Relaxed structures from a DFT study of interstitial Ta in MoS2 (R3m)

They can include metastable forms and reference structures, such as a clean host or a free molecule. Learned potentials proposed many of the starting structures, and made any amorphous part.

A periodic cell (Mo16S32Ta, charge +3, atomic moments summing to 1.5 μB), relaxed in r2SCAN+rVV10:
49
Lattice="6.3508 -3.6667 -6.1949 0 7.3333 -6.1949 6.3508 3.6667 6.1949" pbc="T T T"
Ta 7.942 4.562 -9.254
S 4.752 6.401 -7.766
S 6.314 3.621 -7.723
Mo 6.356 1.783 -6.191
Mo 4.742 4.577 -6.193
Mo 7.941 4.562 -6.169
Mo 3.194 7.302 -6.219
Mo 6.327 7.324 -6.198
Mo 9.554 7.324 -6.197
S 6.316 -1.833 -4.658
S 1.591 6.351 -4.659
S 4.751 0.902 -4.633
S 7.94 0.896 -4.628
S 3.18 3.63 -4.632
S 6.341 3.641 -4.643
S 9.539 3.64 -4.642
S 4.768 6.396 -4.632
S 7.94 6.411 -4.647
S 11.113 6.396 -4.631
S 3.187 1.821 -1.558
S 6.349 1.829 -1.563
S 9.531 1.829 -1.562
S 1.589 4.548 -1.565
S 4.776 4.556 -1.558
S 7.94 4.566 -1.556
S 11.104 4.555 -1.557
S 6.365 7.307 -1.559
S 9.514 7.307 -1.559
S 7.939 10.048 -1.554
S 4.777 10.068 -1.569
S 7.94 -0.891 -1.53
S 3.215 7.288 -1.526
Mo 1.59 2.745 -0.02
Mo 4.794 2.743 -0.003
Mo 7.941 2.727 -0.001
Mo 11.088 2.743 -0.002
Mo 3.175 5.449 0.004
Mo 6.353 5.479 0.004
Mo 9.529 5.479 0.004
Mo 4.789 8.243 0.004
Mo 7.941 8.195 0.002
Mo 6.337 10.968 -0.023
S 3.216 1.833 1.536
S 6.367 1.817 1.558
S 9.514 1.818 1.558
S 4.779 4.569 1.561
S 7.94 4.559 1.558
S 6.35 7.297 1.563
S 6.342 5.487 4.638

A periodic cell (Mo16S32Ta, charge +1), relaxed in r2SCAN+rVV10:
49
Lattice="6.3508 -3.6667 -6.1949 0 7.3333 -6.1949 6.3508 3.6667 6.1949" pbc="T T T"
Ta 7.943 4.576 -9.191
S 4.789 6.394 -7.751
S 4.763 0.915 -7.714
S 7.941 0.936 -7.742
S 3.172 3.656 -7.721
S 6.357 3.658 -7.697
S 9.528 3.656 -7.697
S 7.94 6.422 -7.686
S 11.093 6.396 -7.75
Mo 4.746 -0.908 -6.165
Mo 3.178 1.83 -6.155
Mo 1.592 4.555 -6.16
Mo 4.747 4.588 -6.154
Mo 11.136 4.588 -6.154
Mo 3.216 7.31 -6.228
Mo 6.327 7.345 -6.163
Mo 9.553 7.345 -6.163
Mo 6.362 1.809 -6.149
Mo 9.52 1.809 -6.149
Mo 7.944 4.581 -6.101
S 6.351 -1.841 -4.651
S 1.589 6.423 -4.657
S 4.75 0.911 -4.597
S 7.941 0.889 -4.59
S 3.173 3.652 -4.595
S 6.334 3.654 -4.592
S 9.552 3.653 -4.592
S 4.749 6.426 -4.598
S 7.941 6.445 -4.601
S 11.132 6.426 -4.599
S 3.196 1.844 -1.556
S 12.685 1.844 -1.556
S 6.35 1.841 -1.53
S 9.53 1.84 -1.531
S 4.768 4.58 -1.519
S 7.942 4.582 -1.519
S 6.36 7.323 -1.526
S 7.941 10.053 -1.549
Mo 7.941 2.743 0.032
Mo 1.59 2.781 -0.023
Mo 4.783 2.758 0.031
Mo 6.354 5.497 0.039
Mo 6.317 10.979 -0.034
S 3.179 1.825 1.546
S 6.358 1.847 1.594
S 9.524 1.846 1.594
S 4.781 4.578 1.598
S 7.941 4.573 1.593
S 6.358 7.319 1.598

A periodic cell (Mo16S32Ta, charge +1, atomic moments summing to 1.5 μB), relaxed in r2SCAN+rVV10:
49
Lattice="6.3508 -3.6667 -6.1949 0 7.3333 -6.1949 6.3508 3.6667 6.1949" pbc="T T T"
Ta 7.938 4.557 -9.166
S 4.779 6.388 -7.757
S 6.298 3.616 -7.709
Mo 7.941 -0.926 -6.179
Mo 1.59 4.539 -6.152
Mo 4.74 4.592 -6.154
Mo 7.944 4.553 -6.176
Mo 11.14 4.589 -6.155
Mo 3.214 7.294 -6.22
Mo 6.31 7.315 -6.154
Mo 9.568 7.315 -6.153
Mo 4.744 -0.929 -6.15
Mo 3.176 1.81 -6.147
Mo 6.355 1.781 -6.149
S 6.337 -1.873 -4.631
S 4.752 0.896 -4.589
S 7.942 0.884 -4.583
S 3.177 3.638 -4.59
S 6.351 3.653 -4.619
S 9.531 3.651 -4.617
S 1.597 6.404 -4.648
S 4.745 6.403 -4.587
S 7.94 6.389 -4.622
S 11.135 6.402 -4.586
S 4.755 10.058 -1.556
S 7.938 -0.877 -1.531
S 3.191 1.828 -1.538
S 6.349 1.818 -1.519
S 9.531 1.818 -1.519
S 12.691 1.826 -1.535
S 1.589 4.556 -1.528
S 4.78 4.553 -1.513
S 7.942 4.558 -1.509
S 11.103 4.553 -1.514
S 3.234 7.279 -1.514
S 6.368 7.304 -1.52
S 9.514 7.304 -1.52
S 7.94 10.04 -1.545
Mo 4.787 2.738 0.044
Mo 7.941 2.723 0.042
Mo 3.176 5.449 0.044
Mo 6.357 5.477 0.048
Mo 6.323 10.963 -0.018
S 3.196 1.787 1.563
S 6.363 1.818 1.603
S 9.518 1.817 1.603
S 4.779 4.563 1.605
S 7.942 4.555 1.606
S 6.354 7.306 1.603

A periodic cell (Mo16S32Ta, charge -1), relaxed in r2SCAN+rVV10:
49
Lattice="6.3508 -3.6667 -6.1949 0 7.3333 -6.1949 6.3508 3.6667 6.1949" pbc="T T T"
Ta 7.94 4.505 -9.168
S 4.766 0.915 -7.718
S 6.312 3.62 -7.749
Mo 6.39 1.805 -6.159
Mo 9.49 1.806 -6.159
Mo 4.728 4.624 -6.184
Mo 7.94 4.568 -6.217
S 6.394 -1.835 -4.674
S 1.589 6.442 -4.703
S 7.939 6.403 -4.663
S 4.748 0.915 -4.621
S 7.94 0.887 -4.585
S 3.169 3.662 -4.625
S 6.348 3.692 -4.647
S 9.531 3.691 -4.645
S 4.736 6.44 -4.625
S 11.143 6.439 -4.626
S 4.778 -0.926 -1.606
S 7.94 -0.826 -1.63
S 6.351 1.837 -1.558
S 9.53 1.838 -1.556
S 3.194 1.856 -1.593
S 1.589 4.627 -1.593
S 3.217 7.288 -1.552
S 6.363 7.318 -1.56
S 9.517 7.318 -1.561
S 4.764 4.584 -1.523
S 7.941 4.57 -1.549
Mo 3.211 -0.01 -0.073
Mo 1.589 2.803 -0.065
Mo 6.307 0 -0.002
Mo 9.571 -0.001 -0.002
Mo 4.781 2.748 0.014
Mo 7.94 2.742 0.008
Mo 11.102 2.747 0.016
Mo 6.374 5.494 0.016
Mo 9.509 5.495 0.016
Mo 7.942 8.223 0.001
Mo 4.799 8.287 0.011
S 3.139 1.833 1.517
S 6.359 1.83 1.567
S 9.522 1.829 1.567
S 4.782 4.582 1.572
S 7.941 4.567 1.584
S 6.362 7.329 1.569
S 4.752 2.74 4.591
S 7.941 2.727 4.597
S 6.336 5.522 4.603
Mo 6.32 3.656 6.122

A periodic cell (Mo16S32Ta, charge +5), relaxed in r2SCAN+rVV10:
49
Lattice="6.3508 -3.6667 -6.1949 0 7.3333 -6.1949 6.3508 3.6667 6.1949" pbc="T T T"
Mo 6.348 3.662 -12.295
Ta 7.941 4.582 -9.466
S 6.3 3.635 -7.818
S 6.376 -1.847 -7.665
S 1.588 6.44 -7.664
Mo 7.94 4.586 -6.273
Mo 6.363 1.808 -6.225
Mo 4.748 4.602 -6.225
Mo 7.941 -0.915 -6.098
Mo 3.183 7.328 -6.103
S 6.369 3.679 -4.71
S 9.511 3.678 -4.709
S 7.94 6.401 -4.712
S 4.751 0.958 -4.647
S 7.94 0.981 -4.619
S 3.211 3.631 -4.647
S 4.826 6.385 -4.624
S 11.055 6.385 -4.621
S 6.224 -1.762 -4.548
S 1.591 6.261 -4.541
S 4.692 -0.878 -1.55
S 7.942 -0.854 -1.631
S 6.328 1.859 -1.577
S 9.552 1.858 -1.576
S 4.772 4.557 -1.574
S 7.94 4.587 -1.586
S 11.107 4.556 -1.573
S 3.228 7.304 -1.621
S 6.382 7.341 -1.572
S 9.496 7.34 -1.573
S 3.152 1.82 -1.473
S 1.589 4.502 -1.543
Mo 6.329 0.003 -0.037
Mo 9.554 0.003 -0.035
Mo 7.941 2.748 -0.025
Mo 4.801 2.768 0.018
Mo 11.08 2.768 0.02
Mo 3.168 5.474 -0.029
Mo 6.352 5.498 -0.02
Mo 9.53 5.498 -0.02
Mo 7.941 8.207 0.025
Mo 4.783 8.269 -0.028
S 6.399 1.82 1.542
S 9.481 1.821 1.544
S 4.779 4.623 1.548
S 7.94 4.579 1.534
S 6.321 7.297 1.549
S 3.306 1.903 1.644
S 4.837 2.788 4.648

A periodic cell (Mo16S32Ta, atomic moments summing to 0.8 μB), relaxed in r2SCAN+rVV10:
49
Lattice="6.3508 -3.6667 -6.1949 0 7.3333 -6.1949 6.3508 3.6667 6.1949" pbc="T T T"
Ta 7.943 4.55 -9.169
S 7.941 0.942 -7.752
S 4.782 6.401 -7.752
S 4.766 0.913 -7.703
S 6.336 3.643 -7.705
Mo 4.749 -0.915 -6.158
Mo 7.941 -0.875 -6.22
Mo 3.168 1.828 -6.155
Mo 1.592 4.554 -6.165
Mo 4.736 4.601 -6.152
Mo 11.143 4.6 -6.152
Mo 3.211 7.314 -6.224
Mo 6.321 7.341 -6.159
Mo 9.559 7.339 -6.159
Mo 6.378 1.806 -6.141
Mo 9.504 1.806 -6.141
Mo 7.943 4.577 -6.137
S 1.59 6.422 -4.655
S 6.367 -1.837 -4.643
S 4.75 0.913 -4.597
S 7.941 0.889 -4.57
S 3.169 3.653 -4.594
S 6.34 3.668 -4.602
S 9.542 3.667 -4.6
S 4.744 6.429 -4.593
S 7.94 6.427 -4.606
S 11.137 6.429 -4.594
S 3.193 1.845 -1.556
S 12.69 1.845 -1.555
S 4.748 10.068 -1.556
S 7.941 10.057 -1.557
S 7.94 -0.876 -1.532
S 6.352 1.836 -1.53
S 9.53 1.836 -1.529
S 4.766 4.58 -1.508
S 7.942 4.575 -1.523
S 3.195 7.309 -1.509
S 6.362 7.32 -1.531
S 9.52 7.319 -1.532
Mo 7.941 2.743 0.034
Mo 4.784 2.752 0.036
Mo 6.365 5.495 0.04
S 3.166 1.831 1.551
S 6.36 1.843 1.597
S 9.522 1.842 1.597
S 4.782 4.58 1.597
S 7.942 4.571 1.602
S 6.363 7.321 1.599
Mo 6.321 3.648 6.164

A periodic cell (Mo16S32Ta, atomic moments summing to 2.4 μB), relaxed in r2SCAN+rVV10:
49
Lattice="6.3508 -3.6667 -6.1949 0 7.3333 -6.1949 6.3508 3.6667 6.1949" pbc="T T T"
Ta 7.918 4.61 -9.128
S 4.795 6.398 -7.761
S 4.749 0.913 -7.713
S 7.937 0.911 -7.733
S 6.295 3.62 -7.724
S 3.167 3.657 -7.71
S 11.102 6.411 -7.747
Mo 4.737 -0.901 -6.159
Mo 1.582 4.561 -6.168
Mo 4.753 4.609 -6.152
Mo 7.934 4.614 -6.159
Mo 11.14 4.599 -6.161
Mo 3.216 7.304 -6.241
Mo 6.316 7.342 -6.15
Mo 9.563 7.352 -6.151
Mo 3.179 1.826 -6.148
Mo 6.359 1.769 -6.137
S 6.345 -1.848 -4.65
S 4.749 0.909 -4.581
S 7.947 0.882 -4.587
S 3.173 3.662 -4.597
S 6.364 3.657 -4.618
S 9.518 3.66 -4.628
S 1.613 6.436 -4.649
S 4.745 6.421 -4.596
S 7.942 6.432 -4.608
S 11.137 6.417 -4.599
S 7.935 -0.808 -1.55
S 3.199 1.845 -1.554
S 7.938 10.056 -1.561
S 6.352 1.843 -1.524
S 9.525 1.849 -1.526
S 12.681 1.843 -1.548
S 4.784 4.577 -1.521
S 7.941 4.577 -1.509
S 3.229 7.287 -1.52
S 6.364 7.319 -1.528
Mo 7.941 2.742 0.044
Mo 1.59 2.758 -0.011
Mo 4.792 2.766 0.033
Mo 6.358 5.495 0.045
Mo 6.335 10.98 -0.027
Mo 3.177 5.438 0.05
S 3.188 1.795 1.543
S 6.356 1.844 1.605
S 9.522 1.842 1.606
S 4.78 4.577 1.608
S 7.941 4.576 1.605
S 6.35 7.33 1.6

A periodic cell (Mo16S32Ta, charge +2, atomic moments summing to 0.8 μB), relaxed in r2SCAN+rVV10:
49
Lattice="6.3508 -3.6667 -6.1949 0 7.3333 -6.1949 6.3508 3.6667 6.1949" pbc="T T T"
Ta 7.938 4.599 -9.241
S 4.78 6.388 -7.783
S 6.331 3.636 -7.72
S 7.938 6.419 -7.711
Mo 3.216 7.293 -6.254
Mo 6.345 1.786 -6.188
Mo 4.749 4.58 -6.189
Mo 6.321 7.321 -6.186
Mo 9.559 7.322 -6.185
Mo 7.942 4.559 -6.139
S 6.309 -1.867 -4.671
S 1.596 6.387 -4.681
S 4.749 0.898 -4.629
S 7.941 0.887 -4.629
S 3.176 3.636 -4.632
S 6.334 3.637 -4.631
S 9.547 3.636 -4.63
S 4.752 6.399 -4.625
S 7.94 6.417 -4.631
S 11.127 6.398 -4.624
S 3.19 1.828 -1.572
S 6.35 1.82 -1.56
S 9.528 1.82 -1.56
S 1.588 4.553 -1.556
S 4.776 4.561 -1.561
S 7.94 4.565 -1.551
S 11.103 4.561 -1.56
S 6.36 7.31 -1.557
S 9.519 7.311 -1.556
S 7.939 10.043 -1.574
S 4.752 10.058 -1.583
S 3.199 7.3 -1.524
Mo 6.319 10.962 -0.053
Mo 1.59 2.736 -0.019
Mo 4.791 2.747 -0.005
Mo 7.941 2.724 0
Mo 11.089 2.747 -0.004
Mo 3.186 5.453 0.006
Mo 6.35 5.479 0.006
Mo 9.532 5.479 0.006
Mo 4.782 8.244 0.006
Mo 7.94 8.203 0.001
S 3.221 1.793 1.524
S 6.363 1.828 1.563
S 9.517 1.827 1.563
S 4.78 4.565 1.565
S 7.94 4.559 1.558
S 6.354 7.303 1.563
S 6.339 5.493 4.625

A periodic cell (Mo16S32Ta, charge +2, atomic moments summing to 2.3 μB), relaxed in r2SCAN+rVV10:
49
Lattice="6.3508 -3.6667 -6.1949 0 7.3333 -6.1949 6.3508 3.6667 6.1949" pbc="T T T"
Ta 7.94 4.54 -9.198
S 6.278 3.602 -7.734
Mo 6.363 1.778 -6.181
Mo 4.733 4.588 -6.185
Mo 7.941 4.558 -6.217
Mo 3.19 7.304 -6.233
Mo 6.32 7.321 -6.19
Mo 9.561 7.32 -6.19
S 6.337 -1.843 -4.668
S 6.355 3.654 -4.654
S 9.526 3.654 -4.653
S 1.591 6.372 -4.678
S 7.94 6.387 -4.657
S 4.753 0.899 -4.626
S 7.94 0.889 -4.618
S 3.176 3.636 -4.626
S 4.756 6.403 -4.631
S 11.125 6.403 -4.629
S 4.757 -0.932 -1.575
S 7.94 -0.847 -1.566
S 3.189 1.825 -1.567
S 6.351 1.828 -1.555
S 9.529 1.828 -1.554
S 1.589 4.558 -1.569
S 6.368 7.303 -1.555
S 9.511 7.302 -1.556
S 7.94 10.044 -1.571
S 4.777 4.556 -1.546
S 7.94 4.562 -1.547
S 11.102 4.555 -1.545
S 3.25 7.269 -1.538
Mo 1.59 2.748 -0.03
Mo 4.792 2.74 0.004
Mo 7.941 2.728 0.007
Mo 11.09 2.74 0.005
Mo 3.168 5.445 0.014
Mo 6.358 5.479 0.012
Mo 9.524 5.479 0.012
Mo 7.941 8.196 0.002
Mo 4.797 8.255 0.01
Mo 6.341 10.971 -0.037
S 3.195 1.823 1.525
S 6.364 1.814 1.564
S 9.517 1.814 1.565
S 4.777 4.566 1.568
S 7.94 4.558 1.572
S 6.354 7.303 1.569
S 4.772 2.735 4.622
S 6.34 5.492 4.63

A periodic cell (Mo16S32Ta, charge +4, atomic moments summing to 0.8 μB), relaxed in r2SCAN+rVV10:
49
Lattice="6.3508 -3.6667 -6.1949 0 7.3333 -6.1949 6.3508 3.6667 6.1949" pbc="T T T"
Ta 8.005 4.522 -9.345
S 6.303 3.624 -7.776
S 6.353 -1.855 -7.717
S 1.591 6.402 -7.697
Mo 7.936 -0.916 -6.173
Mo 6.361 1.789 -6.212
Mo 4.742 4.577 -6.207
Mo 7.941 4.564 -6.227
Mo 9.55 7.317 -6.216
Mo 12.682 7.305 -6.169
Mo 3.172 7.315 -6.128
S 6.358 3.649 -4.679
S 9.523 3.65 -4.674
S 7.94 6.392 -4.681
S 6.293 -1.816 -4.598
S 4.757 0.917 -4.642
S 7.933 0.93 -4.625
S 3.197 3.62 -4.635
S 1.55 6.288 -4.597
S 4.801 6.377 -4.623
S 11.078 6.385 -4.626
S 7.935 -0.883 -1.587
S 6.342 1.835 -1.566
S 9.54 1.835 -1.566
S 1.588 4.521 -1.564
S 4.777 4.544 -1.563
S 11.102 4.544 -1.562
S 7.942 4.564 -1.567
S 3.237 7.277 -1.57
S 6.376 7.312 -1.562
S 9.503 7.311 -1.564
S 4.703 -0.904 -1.542
S 3.171 1.807 -1.508
Mo 6.328 -0.011 -0.017
Mo 4.8 2.746 0.011
Mo 7.943 2.727 -0.007
Mo 11.09 2.741 0.009
Mo 3.169 5.449 -0.01
Mo 6.356 5.477 -0.005
Mo 9.529 5.479 -0.004
Mo 4.788 8.248 -0.008
Mo 7.941 8.187 0.017
S 6.384 1.806 1.555
S 9.505 1.805 1.552
S 3.243 1.901 1.592
S 4.781 4.588 1.558
S 7.943 4.558 1.553
S 6.334 7.283 1.56
S 4.803 2.75 4.631

A periodic cell (Mo32S64Ta, atomic moments summing to 0.7 μB), relaxed in r2SCAN+rVV10:
97
Lattice="-12.7017 0 0 -6.3508 -11 0 -6.3508 -3.6667 12.3898" pbc="T T T"
Mo -12.725 -10.995 0.008
Mo -9.501 -10.989 0.007
Mo -15.877 -5.523 0.014
Mo -6.353 -5.526 0.016
Mo -4.77 -2.753 0.02
Mo -14.266 -2.735 0.01
Mo -7.96 -2.735 0.012
S -15.881 -9.169 1.542
S -6.348 -9.168 1.541
S -11.115 -6.415 1.541
S -11.115 -0.911 1.54
S -12.7 -9.156 1.552
S -9.526 -9.156 1.554
S -14.275 -6.425 1.557
S -7.953 -6.426 1.558
S -4.761 -6.434 1.571
S -12.69 -3.672 1.555
S -9.54 -3.672 1.555
S -6.358 -3.671 1.562
S -3.172 -3.666 1.56
S -7.953 -0.906 1.569
S -4.762 -0.912 1.554
S -1.572 -0.907 1.565
S -19.049 -10.99 4.615
S -15.878 -10.991 4.615
S -12.703 -11.003 4.607
S -9.525 -11.003 4.609
S -14.314 -8.256 4.577
S -11.113 -8.263 4.578
S -7.914 -8.257 4.578
S -17.463 -8.245 4.615
S -15.885 -5.49 4.608
S -12.715 -5.484 4.58
S -9.513 -5.485 4.581
S -6.343 -5.491 4.609
S -14.295 -2.741 4.608
S -11.114 -2.713 4.579
S -7.931 -2.741 4.607
S -4.763 -2.746 4.619
Mo -12.743 -7.35 6.1
Mo -9.485 -7.349 6.101
Mo -11.114 -4.53 6.102
Mo -17.464 -10.076 6.172
Mo -14.29 -10.07 6.162
Mo -11.115 -10.097 6.161
Mo -7.938 -10.071 6.163
Mo -15.873 -7.331 6.163
Mo -6.356 -7.332 6.163
Mo -14.304 -4.572 6.162
Mo -7.925 -4.57 6.162
Mo -4.764 -4.58 6.172
Mo -12.698 -1.827 6.163
Mo -9.531 -1.827 6.161
Mo -6.353 -1.827 6.17
Mo -3.174 -1.827 6.172
S -19.056 -10.995 7.722
S -15.872 -10.995 7.722
S -12.701 -10.998 7.721
S -9.527 -10.998 7.721
S -17.464 -8.239 7.723
S -14.283 -8.24 7.726
S -11.112 -8.237 7.673
S -7.944 -8.242 7.724
S -15.88 -5.493 7.722
S -12.691 -5.498 7.673
S -9.537 -5.499 7.679
S -6.349 -5.493 7.721
S -14.292 -2.743 7.72
S -11.116 -2.747 7.723
S -7.936 -2.743 7.72
S -4.764 -2.745 7.727
Ta -11.126 -6.429 9.365
S -22.228 -12.832 10.825
S -19.056 -12.832 10.831
S -15.872 -12.828 10.825
S -12.701 -12.831 10.823
S -20.642 -10.087 10.829
S -17.465 -10.08 10.827
S -14.29 -10.088 10.827
S -11.113 -10.079 10.837
S -12.733 -7.354 10.839
S -9.494 -7.353 10.833
S -19.047 -7.33 10.823
S -15.882 -7.33 10.827
S -17.464 -4.583 10.824
S -14.288 -4.585 10.83
S -7.937 -4.584 10.831
S -11.114 -4.55 10.832
Mo -20.64 -11.916 12.383
Mo -17.463 -11.915 12.38
Mo -14.292 -11.915 12.383
Mo -11.114 -11.915 12.378
Mo -19.055 -9.163 12.38
Mo -15.876 -9.165 12.38
Mo -17.467 -6.418 12.383
Mo -15.876 -3.666 12.376
Mo -6.35 -3.665 12.376

A periodic cell (Mo32S64Ta, charge +3, atomic moments summing to 1.5 μB), relaxed in r2SCAN+rVV10:
97
Lattice="-12.7017 0 0 -6.3508 -11 0 -6.3508 -3.6667 12.3898" pbc="T T T"
Mo -19.049 -10.999 0.008
Mo -15.881 -10.999 0.008
Mo -12.725 -10.993 0.018
Mo -9.503 -10.993 0.018
Mo -17.465 -8.255 0.009
Mo -14.292 -8.252 0.013
Mo -11.114 -8.254 0.014
Mo -7.937 -8.252 0.014
Mo -15.882 -5.526 0.018
Mo -12.705 -5.5 0.014
Mo -9.524 -5.5 0.014
Mo -6.347 -5.525 0.018
Mo -4.763 -2.751 0.037
Mo -14.271 -2.735 0.018
Mo -11.114 -2.749 0.013
Mo -7.958 -2.735 0.018
S -15.881 -9.17 1.566
S -12.706 -9.163 1.572
S -9.523 -9.162 1.572
S -6.348 -9.17 1.567
S -14.287 -6.424 1.572
S -11.114 -6.418 1.566
S -7.941 -6.424 1.572
S -4.764 -6.431 1.579
S -12.695 -3.667 1.572
S -9.533 -3.667 1.572
S -6.361 -3.673 1.569
S -3.166 -3.673 1.569
S -11.115 -0.914 1.566
S -7.95 -0.911 1.578
S -4.764 -0.906 1.569
S -1.577 -0.911 1.578
S -19.052 -11.001 4.628
S -15.878 -11.001 4.628
S -12.701 -11.008 4.624
S -9.527 -11.008 4.624
S -17.465 -8.252 4.628
S -14.295 -8.254 4.617
S -11.114 -8.265 4.625
S -7.933 -8.254 4.617
S -15.883 -5.496 4.623
S -12.714 -5.494 4.626
S -9.514 -5.494 4.625
S -6.345 -5.496 4.623
S -4.763 -2.751 4.627
S -14.296 -2.748 4.624
S -11.114 -2.745 4.618
S -7.932 -2.748 4.623
Mo -17.465 -10.084 6.184
Mo -14.288 -10.086 6.18
Mo -11.114 -10.113 6.182
Mo -7.939 -10.086 6.179
Mo -15.878 -7.332 6.179
Mo -12.72 -7.345 6.163
Mo -9.507 -7.345 6.162
Mo -6.35 -7.333 6.179
Mo -14.314 -4.57 6.182
Mo -11.114 -4.563 6.163
Mo -7.913 -4.57 6.181
Mo -4.763 -4.583 6.183
Mo -12.704 -1.835 6.18
Mo -9.524 -1.835 6.18
Mo -6.35 -1.835 6.184
Mo -3.176 -1.835 6.184
S -19.055 -11.002 7.737
S -15.875 -11.002 7.737
S -12.707 -11.014 7.737
S -9.521 -11.014 7.737
S -14.299 -8.256 7.734
S -11.114 -8.286 7.718
S -7.929 -8.256 7.734
S -17.465 -8.248 7.737
S -15.892 -5.499 7.737
S -12.732 -5.483 7.719
S -9.495 -5.484 7.718
S -6.336 -5.499 7.737
S -4.763 -2.751 7.741
S -14.299 -2.739 7.738
S -11.114 -2.74 7.734
S -7.929 -2.739 7.737
Ta -11.114 -6.418 9.341
S -22.23 -12.835 10.843
S -19.061 -12.826 10.849
S -15.87 -12.826 10.849
S -12.701 -12.835 10.843
S -20.637 -10.095 10.849
S -14.293 -10.095 10.85
S -11.114 -10.099 10.847
S -19.042 -7.332 10.849
S -15.888 -7.332 10.849
S -17.465 -4.583 10.843
S -14.303 -4.577 10.846
S -7.926 -4.577 10.846
S -17.465 -10.084 10.851
S -12.739 -7.356 10.875
S -9.489 -7.356 10.875
S -11.114 -4.541 10.874

A periodic cell (Mo32S64Ta, charge +1), relaxed in r2SCAN+rVV10:
97
Lattice="-12.7017 0 0 -6.3508 -11 0 -6.3508 -3.6667 12.3898" pbc="T T T"
Mo -12.718 -10.991 0.014
Mo -9.51 -10.989 0.013
Mo -15.873 -5.524 0.016
Mo -6.355 -5.524 0.017
Mo -14.269 -2.745 0.014
Mo -7.958 -2.744 0.016
Mo -4.763 -2.754 0.086
S -15.88 -9.172 1.545
S -6.348 -9.173 1.543
S -11.115 -6.418 1.544
S -11.115 -0.915 1.542
S -12.703 -9.153 1.558
S -9.524 -9.154 1.557
S -14.273 -6.432 1.559
S -7.953 -6.431 1.559
S -4.761 -6.436 1.574
S -12.685 -3.675 1.556
S -9.542 -3.675 1.557
S -6.376 -3.684 1.582
S -3.149 -3.684 1.581
S -7.953 -0.91 1.571
S -4.763 -0.89 1.58
S -1.574 -0.912 1.57
S -19.049 -10.999 4.621
S -15.879 -10.999 4.621
S -12.703 -11.01 4.615
S -9.524 -11.009 4.616
S -17.464 -8.253 4.62
S -14.315 -8.264 4.584
S -11.113 -8.273 4.585
S -7.913 -8.265 4.586
S -15.886 -5.497 4.616
S -12.72 -5.488 4.59
S -9.508 -5.489 4.589
S -6.343 -5.497 4.616
S -4.763 -2.751 4.626
S -14.295 -2.745 4.617
S -11.115 -2.721 4.587
S -7.933 -2.746 4.616
Mo -12.74 -7.356 6.105
Mo -9.49 -7.355 6.105
Mo -11.114 -4.54 6.107
Mo -17.465 -10.083 6.178
Mo -14.29 -10.078 6.167
Mo -11.114 -10.107 6.168
Mo -7.939 -10.081 6.169
Mo -15.875 -7.336 6.168
Mo -6.354 -7.336 6.167
Mo -14.309 -4.573 6.172
Mo -7.921 -4.573 6.171
Mo -4.764 -4.587 6.178
Mo -12.699 -1.833 6.17
Mo -9.531 -1.835 6.168
Mo -6.354 -1.832 6.178
Mo -3.173 -1.832 6.179
S -19.056 -11.001 7.729
S -15.872 -11.002 7.727
S -12.703 -11.004 7.727
S -9.526 -11.004 7.729
S -17.464 -8.245 7.728
S -14.283 -8.246 7.724
S -11.114 -8.245 7.677
S -7.946 -8.248 7.722
S -15.882 -5.501 7.728
S -12.696 -5.505 7.68
S -9.533 -5.505 7.682
S -6.347 -5.501 7.728
S -11.115 -2.756 7.723
S -4.765 -2.751 7.733
S -14.293 -2.747 7.73
S -7.937 -2.747 7.728
Ta -11.115 -6.42 9.36
S -22.228 -12.835 10.826
S -19.055 -12.837 10.832
S -15.873 -12.835 10.83
S -12.701 -12.835 10.828
S -20.643 -10.09 10.831
S -17.464 -10.085 10.831
S -14.286 -10.088 10.831
S -11.113 -10.081 10.843
S -19.05 -7.332 10.828
S -15.877 -7.333 10.83
S -17.464 -4.587 10.826
S -14.284 -4.588 10.84
S -7.944 -4.59 10.839
S -12.703 -7.339 10.872
S -9.524 -7.341 10.873
S -11.115 -4.584 10.871
Mo -20.639 -11.919 12.384
Mo -17.464 -11.92 12.384
Mo -14.291 -11.919 12.384
Mo -11.114 -11.918 12.381
Mo -19.055 -9.167 12.382
Mo -15.875 -9.168 12.383
Mo -17.465 -6.421 12.382
Mo -15.876 -3.669 12.379
Mo -6.353 -3.67 12.378
